Relaxed structures: GaSe

In GaSe, one Ga atom in 16 was replaced by Cr, Mo or Pd. All runs used one cell of 32 atoms, in which the atoms and the lattice relaxed.

GaSe (P63/mmc), relaxed in rev-vdW-DF2 (VASP):
{"group": "P6_3/mmc", "cell": {"a": 3.79, "c": 16.211}, "sites": [["Ga", "4f", "1/3", "2/3", 0.1744], ["Se", "4f", "1/3", "2/3", 0.6016]]}

Cr substituting for Ga in GaSe (P63/mmc), 1 in 16, spin-polarized, relaxed in r2SCAN+D3(BJ) (VASP):
{"group": "P3m1", "cell": {"a": 7.536, "c": 15.976}, "sites": [["Cr", "1a", 0, 0, 0.1573], ["Ga", "1a", 0, 0, 0.3174], ["Ga", "1c", "2/3", "1/3", 0.6737], ["Ga", "1c", "2/3", "1/3", 0.8259], ["Ga", "3d", 0.0025, 0.5012, 0.329], ["Ga", "3d", 0.1669, 0.3338, 0.6739], ["Ga", "3d", 0.167, 0.334, 0.8261], ["Ga", "3d", 0.5004, 0.0007, 0.1772], ["Se", "1a", 0, 0, 0.6026], ["Se", "1a", 0, 0, 0.8973], ["Se", "1c", "2/3", "1/3", 0.1049], ["Se", "1c", "2/3", "1/3", 0.399], ["Se", "3d", 0.0001, 0.5, 0.6019], ["Se", "3d", 0.1645, 0.3289, 0.3982], ["Se", "3d", 0.1722, 0.3445, 0.1029], ["Se", "3d", 0.5002, 0.0004, 0.898]]}

Cr substituting for Ga in GaSe (P63/mmc), 1 in 16, spin-polarized, relaxed in rev-vdW-DF2 (VASP):
{"group": "P3m1", "cell": {"a": 7.596, "c": 16.082}, "sites": [["Cr", "1a", 0, 0, 0.155], ["Ga", "1a", 0, 0, 0.3132], ["Ga", "1c", "2/3", "1/3", 0.6736], ["Ga", "1c", "2/3", "1/3", 0.8264], ["Ga", "3d", 0.0026, 0.5013, 0.3301], ["Ga", "3d", 0.1671, 0.3343, 0.6738], ["Ga", "3d", 0.1673, 0.3346, 0.8262], ["Ga", "3d", 0.5014, 0.0028, 0.1779], ["Se", "1a", 0, 0, 0.6015], ["Se", "1a", 0, 0, 0.8983], ["Se", "1c", "2/3", "1/3", 0.1028], ["Se", "1c", "2/3", "1/3", 0.4011], ["Se", "3d", 0.1631, 0.3263, 0.3988], ["Se", "3d", 0.1701, 0.3401, 0.1025], ["Se", "3d", 0.5, 0.0001, 0.6004], ["Se", "3d", 0.5001, 0.0002, 0.8998]]}

Mo substituting for Ga in GaSe (P63/mmc), 1 in 16, spin-polarized, relaxed in r2SCAN+D3(BJ) (VASP):
{"group": "P3m1", "cell": {"a": 7.525, "c": 16.052}, "sites": [["Ga", "1a", 0, 0, 0.3163], ["Ga", "1c", "2/3", "1/3", 0.6742], ["Ga", "1c", "2/3", "1/3", 0.8257], ["Ga", "3d", 0.0041, 0.5021, 0.33], ["Ga", "3d", 0.167, 0.334, 0.6743], ["Ga", "3d", 0.1672, 0.3345, 0.8257], ["Ga", "3d", 0.5005, 0.001, 0.1787], ["Mo", "1a", 0, 0, 0.1563], ["Se", "1a", 0, 0, 0.6034], ["Se", "1a", 0, 0, 0.8967], ["Se", "1c", "2/3", "1/3", 0.1062], ["Se", "1c", "2/3", "1/3", 0.3984], ["Se", "3d", 0.1639, 0.3278, 0.3987], ["Se", "3d", 0.1716, 0.3431, 0.0998], ["Se", "3d", 0.5001, 0.0002, 0.6024], ["Se", "3d", 0.5002, 0.0005, 0.8979]]}

Mo substituting for Ga in GaSe (P63/mmc), 1 in 16, spin-polarized, relaxed in rev-vdW-DF2 (VASP):
{"group": "P3m1", "cell": {"a": 7.594, "c": 16.112}, "sites": [["Ga", "1a", 0, 0, 0.3137], ["Ga", "1c", "2/3", "1/3", 0.6738], ["Ga", "1c", "2/3", "1/3", 0.8261], ["Ga", "3d", 0.004, 0.502, 0.3314], ["Ga", "3d", 0.1673, 0.3346, 0.6738], ["Ga", "3d", 0.1675, 0.335, 0.8259], ["Ga", "3d", 0.501, 0.002, 0.1792], ["Mo", "1a", 0, 0, 0.1537], ["Se", "1a", 0, 0, 0.602], ["Se", "1a", 0, 0, 0.8977], ["Se", "1c", "2/3", "1/3", 0.1047], ["Se", "1c", "2/3", "1/3", 0.4013], ["Se", "3d", 0.1627, 0.3255, 0.4002], ["Se", "3d", 0.1705, 0.3411, 0.0983], ["Se", "3d", 0.5002, 0.0004, 0.6005], ["Se", "3d", 0.5002, 0.0005, 0.8997]]}

Pd substituting for Ga in GaSe (P63/mmc), 1 in 16, spin-polarized, relaxed in r2SCAN+D3(BJ) (VASP) (doubtful):
32
Lattice="7.5532 -0.0039 -0.0128 -3.78 6.5393 0.0128 -0.0257 0.0148 15.8698" pbc="T T T"
Se 2.012 1.011 1.567
Se 3.767 4.355 1.623
Se 5.657 1.076 1.72
Se -0.002 4.362 1.733
Pd 0.104 2.113 2.652
Ga 3.762 2.175 2.751
Ga 1.888 5.44 2.775
Ga -1.9 5.453 2.763
Ga -0.082 2.22 5.066
Ga 3.725 2.208 5.163
Ga 1.872 5.449 5.183
Ga -1.948 5.469 5.175
Se 1.801 1.133 6.253
Se 5.634 1.115 6.265
Se -0.047 4.363 6.278
Se 3.748 4.366 6.35
Se 3.746 2.185 9.54
Se 1.854 5.459 9.543
Se -0.029 2.19 9.559
Se -1.917 5.462 9.553
Ga 1.863 1.097 10.696
Ga 5.635 1.094 10.686
Ga -0.028 4.372 10.699
Ga 3.747 4.367 10.683
Ga 1.866 1.096 13.126
Ga 5.638 1.093 13.115
Ga -0.025 4.37 13.128
Ga 3.748 4.366 13.12
Se -0.024 2.187 14.263
Se 3.756 2.187 14.263
Se -1.914 5.452 14.276
Se 1.863 5.454 14.275

Pd substituting for Ga in GaSe (P63/mmc), 1 in 16, spin-polarized, relaxed in rev-vdW-DF2 (VASP):
32
Lattice="7.6227 -0.0003 -0.0166 -3.8116 6.6013 0.0166 -0.034 0.0196 15.9044" pbc="T T T"
Se 2.033 1.021 1.522
Se 3.806 4.398 1.606
Se 5.724 1.084 1.702
Se 0.012 4.395 1.719
Pd 0.12 2.126 2.638
Ga 3.795 2.19 2.747
Ga -1.91 5.512 2.764
Ga 1.91 5.493 2.789
Ga -0.108 2.257 5.062
Ga 3.741 2.229 5.183
Ga -1.971 5.539 5.2
Ga 1.877 5.512 5.22
Se 5.671 1.137 6.315
Se 1.795 1.159 6.295
Se -0.059 4.414 6.331
Se 3.78 4.413 6.389
Se 3.776 2.211 9.526
Se -1.938 5.518 9.543
Se 1.868 5.517 9.531
Se -0.033 2.214 9.552
Ga 1.878 1.111 10.709
Ga 5.682 1.11 10.696
Ga -0.031 4.418 10.713
Ga 3.778 4.414 10.693
Ga 5.688 1.106 13.148
Ga 1.883 1.108 13.161
Ga -0.025 4.414 13.165
Ga 3.782 4.412 13.155
Se -0.026 2.21 14.321
Se 3.791 2.212 14.322
Se -1.931 5.505 14.339
Se 1.881 5.509 14.337
